Relaxed structures: In4Sn3

In In4Sn3, every Sn atom was replaced by Ge, Cd or Pb. Each began in the structure of In4Sn3, and the atoms and the lattice relaxed within its symmetry.

In4Sn3 (R-3m), unstable to distortion according to a learned potential, relaxed in PBEsol (VASP):
{"group": "R-3m", "cell": {"a": 4.384, "c": 34.836}, "sites": [["In", "6c", 0, 0, 0.2878], ["In", "6c", 0, 0, 0.428], ["Sn", "3a", 0, 0, 0], ["Sn", "6c", 0, 0, 0.1442]]}

In4Ge3 (R-3m), unstable to distortion according to a learned potential, relaxed in PBEsol (VASP):
{"group": "R-3m", "cell": {"a": 3.985, "c": 36.339}, "sites": [["Ge", "3a", 0, 0, 0], ["Ge", "6c", 0, 0, 0.1509], ["In", "6c", 0, 0, 0.2901], ["In", "6c", 0, 0, 0.4338]]}

In4Cd3 (R-3m), unstable to distortion according to a learned potential, relaxed in PBEsol (VASP) (doubtful: it relaxed to a cell whose proportions differ from the given one's by over 8%):
{"group": "R-3m", "cell": {"a": 5.03, "c": 23.383}, "sites": [["Cd", "3a", 0, 0, 0], ["Cd", "6c", 0, 0, 0.1483], ["In", "6c", 0, 0, 0.2897], ["In", "6c", 0, 0, 0.4312]]}

In4Pb3 (R-3m), held on the lattice of In4Sn3, relaxed in r2SCAN (VASP):
{"group": "R-3m", "cell": {"a": 4.406, "c": 35.686}, "sites": [["In", "6c", 0, 0, 0.2847], ["In", "6c", 0, 0, 0.4246], ["Pb", "3a", 0, 0, 0], ["Pb", "6c", 0, 0, 0.1399]]}

In4Pb3 (R-3m), held on the lattice of In4Sn3, relaxed in PBEsol (VASP):
{"group": "R-3m", "cell": {"a": 4.383, "c": 34.85}, "sites": [["In", "6c", 0, 0, 0.2844], ["In", "6c", 0, 0, 0.4244], ["Pb", "3a", 0, 0, 0], ["Pb", "6c", 0, 0, 0.1397]]}
